Relaxed structures: Y2BiO2

In Y2BiO2, a fraction x of the Bi atoms was replaced by As. Every composition used one cell of 10 atoms with 2 of these sites, and the atoms and the lattice relaxed.

Y2BiO2 (I4/mmm), relaxed in HSE12s (our DFT code):
{"group": "I4/mmm", "cell": {"a": 3.853, "c": 13.502}, "sites": [["Bi", "2a", 0, 0, 0], ["O", "4d", 0, 0.5, 0.25], ["Y", "4e", 0, 0, 0.3305]]}

Y4BiAsO4 (Cmmm), unstable to distortion according to a learned potential, relaxed in PBEsol (our DFT code):
{"group": "Cmmm", "cell": {"a": 5.359, "b": 13.018, "c": 5.359}, "sites": [["As", "2a", 0, 0, 0], ["Bi", "2c", 0, 0.5, 0.5], ["O", "8m", 0.25, 0.25, 0.2499], ["Y", "4i", 0, 0.3358, 0], ["Y", "4j", 0, 0.1642, 0.5]]}

Y4BiAsO4 (Cmmm), unstable to distortion according to a learned potential, relaxed in LDA (VASP):
{"group": "Cmmm", "cell": {"a": 5.315, "b": 12.885, "c": 5.315}, "sites": [["As", "2a", 0, 0, 0], ["Bi", "2c", 0, 0.5, 0.5], ["O", "8m", 0.25, 0.25, 0.2499], ["Y", "4i", 0, 0.3364, 0], ["Y", "4j", 0, 0.1635, 0.5]]}

Y4BiAsO4 (Cmmm), unstable to distortion according to a learned potential, relaxed in TM (VASP):
{"group": "Cmmm", "cell": {"a": 5.393, "b": 13.003, "c": 5.393}, "sites": [["As", "2a", 0, 0, 0], ["Bi", "2c", 0, 0.5, 0.5], ["O", "8m", 0.25, 0.25, 0.2498], ["Y", "4i", 0, 0.3366, 0], ["Y", "4j", 0, 0.1634, 0.5]]}

Y4BiAsO4 (Cmmm), unstable to distortion according to a learned potential, relaxed in HSE06 (our DFT code):
{"group": "Cmmm", "cell": {"a": 5.393, "b": 13.165, "c": 5.393}, "sites": [["As", "2a", 0, 0, 0], ["Bi", "2c", 0, 0.5, 0.5], ["O", "8m", 0.25, 0.25, 0.2498], ["Y", "4i", 0, 0.3345, 0], ["Y", "4j", 0, 0.1655, 0.5]]}

Y4BiAsO4 (Cmmm), unstable to distortion according to a learned potential, relaxed in HSE12s (our DFT code):
{"group": "Cmmm", "cell": {"a": 5.385, "b": 13.159, "c": 5.385}, "sites": [["As", "2a", 0, 0, 0], ["Bi", "2c", 0, 0.5, 0.5], ["O", "8m", 0.25, 0.25, 0.2498], ["Y", "4i", 0, 0.3341, 0], ["Y", "4j", 0, 0.1659, 0.5]]}

Y2AsO2 (I4/mmm), relaxed in TM (VASP):
{"group": "I4/mmm", "cell": {"a": 3.763, "c": 12.64}, "sites": [["As", "2a", 0, 0, 0], ["O", "4d", 0, 0.5, 0.25], ["Y", "4e", 0, 0, 0.3409]]}

Y2AsO2 (I4/mmm), relaxed in HSE12s (our DFT code):
{"group": "I4/mmm", "cell": {"a": 3.761, "c": 12.78}, "sites": [["As", "2a", 0, 0, 0], ["O", "4d", 0, 0.5, 0.25], ["Y", "4e", 0, 0, 0.3381]]}

Y2AsO2 (I4/mmm), relaxed in LDA (CP2K):
{"group": "I4/mmm", "cell": {"a": 3.7, "c": 12.49}, "sites": [["As", "2a", 0, 0, 0], ["O", "4d", 0, 0.5, 0.25], ["Y", "4e", 0, 0, 0.341]]}
